Relaxed structures: MoReS3Se

One point defect at a time was put into MoReS3Se: S-on-Se antisite; Re vacancy; Mo-on-Re antisite. The perfect cell has 24 atoms. Its lattice was held, and the atoms relaxed.

A neutral S-on-Se antisite in MoReS3Se (P3m1), 24-atom cell, relaxed in PBE+D3(BJ) (VASP) (doubtful: the cells may differ in a second way, such as a distortion that only some of them made, so their differences needn't come from the stated change):
{"group": "P3m1", "cell": {"a": 6.27, "c": 12.351}, "sites": [["Mo", "1b", "1/3", "2/3", 0.2487], ["Mo", "3d", 0.3334, 0.1667, 0.249], ["Re", "1c", "2/3", "1/3", 0.758], ["Re", "3d", 0.187, 0.374, 0.756], ["S", "1b", "1/3", "2/3", 0.6135], ["S", "1b", "1/3", "2/3", 0.8979], ["S", "1c", "2/3", "1/3", 0.1212], ["S", "1c", "2/3", "1/3", 0.3763], ["S", "3d", 0.1663, 0.3326, 0.1217], ["S", "3d", 0.1666, 0.3332, 0.3762], ["S", "3d", 0.3212, 0.1606, 0.8748], ["Se", "3d", 0.3212, 0.1606, 0.6172]]}

A neutral Re vacancy in MoReS3Se (P3m1), 24-atom cell, relaxed in PBE+D3(BJ) (VASP):
{"group": "P3m1", "cell": {"a": 6.27, "c": 12.351}, "sites": [["Mo", "1c", "2/3", "1/3", 0.2442], ["Mo", "3d", 0.1668, 0.3337, 0.245], ["Re", "3d", 0.0057, 0.5028, 0.7634], ["S", "1a", 0, 0, 0.1182], ["S", "1a", 0, 0, 0.372], ["S", "1c", "2/3", "1/3", 0.8829], ["S", "3d", 0.0012, 0.5006, 0.1172], ["S", "3d", 0.1609, 0.3218, 0.8799], ["S", "3d", 0.5004, 0.0008, 0.3722], ["Se", "1c", "2/3", "1/3", 0.6249], ["Se", "3d", 0.1619, 0.3239, 0.621]]}

A neutral Mo-on-Re antisite in MoReS3Se (P3m1), 24-atom cell, relaxed in PBE+D3(BJ) (VASP) (doubtful: the cells may differ in a second way, such as a distortion that only some of them made, so their differences needn't come from the stated change):
{"group": "P3m1", "cell": {"a": 6.27, "c": 12.351}, "sites": [["Mo", "1a", 0, 0, 0.7584], ["Mo", "1c", "2/3", "1/3", 0.2474], ["Mo", "3d", 0.1669, 0.3338, 0.2477], ["Re", "3d", 0.0292, 0.5146, 0.7588], ["S", "1a", 0, 0, 0.1208], ["S", "1a", 0, 0, 0.3748], ["S", "1c", "2/3", "1/3", 0.872], ["S", "3d", 0, 0.5, 0.1202], ["S", "3d", 0.1645, 0.3289, 0.8884], ["S", "3d", 0.5002, 0.0005, 0.375], ["Se", "1c", "2/3", "1/3", 0.6272], ["Se", "3d", 0.1646, 0.3292, 0.6097]]}
